Relaxed structures: ThPt3

In ThPt3, a fraction x of the Pt atoms was replaced by Al. Every composition used one cell of 8 atoms with 6 of these sites, and the atoms and the lattice relaxed.

ThPt3 (P63/mmc), relaxed in r2SCAN:
{"group": "P6_3/mmc", "cell": {"a": 5.889, "c": 5.018}, "sites": [["Pt", "6h", 0.16, 0.32, 0.25], ["Th", "2d", "1/3", "2/3", 0.75]]}

ThPt3 (P63/mmc), relaxed in PBEsol:
{"group": "P6_3/mmc", "cell": {"a": 5.852, "c": 4.945}, "sites": [["Pt", "6h", 0.16, 0.32, 0.25], ["Th", "2d", "1/3", "2/3", 0.75]]}

ThPt3 (P63/mmc), relaxed in r2SCAN+SOC:
{"group": "P6_3/mmc", "cell": {"a": 5.904, "c": 4.97}, "sites": [["Pt", "6h", 0.1594, 0.3188, 0.25], ["Th", "2d", "1/3", "2/3", 0.75]]}

ThAl3 (P63/mmc), relaxed in r2SCAN:
{"group": "P6_3/mmc", "cell": {"a": 6.547, "c": 4.576}, "sites": [["Al", "6h", 0.1392, 0.2784, 0.25], ["Th", "2d", "1/3", "2/3", 0.75]]}

ThAl3 (P63/mmc), relaxed in PBEsol:
{"group": "P6_3/mmc", "cell": {"a": 6.466, "c": 4.591}, "sites": [["Al", "6h", 0.1419, 0.2837, 0.25], ["Th", "2d", "1/3", "2/3", 0.75]]}

ThAl3 (P63/mmc), relaxed in r2SCAN+SOC:
{"group": "P6_3/mmc", "cell": {"a": 6.541, "c": 4.574}, "sites": [["Al", "6h", 0.1393, 0.2786, 0.25], ["Th", "2d", "1/3", "2/3", 0.75]]}
